Relaxed structures: MgMn4S6

Biaxial strain was applied to MgMn4S6 in the (0001) plane. Positive strain is tensile. Indices refer to the conventional cell of the ordered crystal (R-3). The atoms and the rest of the lattice relaxed, so that the only stress is the imposed one.

MgMn4S6 (R-3), spin-polarized, relaxed in PBEsol (Quantum ESPRESSO):
{"group": "R-3", "cell": {"a": 5.882, "c": 16.913}, "sites": [["Mg", "3b", 0, 0, 0.5], ["Mn", "6c", 0, 0, 0.1619], ["Mn", "6c", 0, 0, 0.3328], ["S", "18f", 0.0053, 0.6569, 0.4154]]}

MgMn4S6 (R-3), -1.2% biaxial strain in the (0001) plane, spin-polarized, relaxed in PBEsol (Quantum ESPRESSO):
{"group": "R-3", "cell": {"a": 5.812, "c": 16.957}, "sites": [["Mg", "3b", 0, 0, 0.5], ["Mn", "6c", 0, 0, 0.1623], ["Mn", "6c", 0, 0, 0.3334], ["S", "18f", 0.0043, 0.3485, 0.415]]}

MgMn4S6 (R-3), -2.4% biaxial strain in the (0001) plane, spin-polarized, relaxed in PBEsol (Quantum ESPRESSO):
{"group": "R-3", "cell": {"a": 5.741, "c": 17.005}, "sites": [["Mg", "3b", 0, 0, 0.5], ["Mn", "6c", 0, 0, 0.1627], ["Mn", "6c", 0, 0, 0.3341], ["S", "18f", 0.0034, 0.3486, 0.4147]]}

MgMn4S6 (R-3), -3.6% biaxial strain in the (0001) plane, spin-polarized, relaxed in PBEsol (Quantum ESPRESSO):
{"group": "R-3", "cell": {"a": 5.671, "c": 17.038}, "sites": [["Mg", "3b", 0, 0, 0.5], ["Mn", "6c", 0, 0, 0.1631], ["Mn", "6c", 0, 0, 0.3347], ["S", "18f", 0.0028, 0.6539, 0.4143]]}

MgMn4S6 (R-3), -3.6% biaxial strain in the (0001) plane, other dimensions held, spin-polarized, relaxed in PBEsol (Quantum ESPRESSO):
{"group": "R-3", "cell": {"a": 5.671, "c": 16.913}, "sites": [["Mg", "3b", 0, 0, 0.5], ["Mn", "6c", 0, 0, 0.163], ["Mn", "6c", 0, 0, 0.3348], ["S", "18f", 0.0028, 0.6536, 0.4141]]}
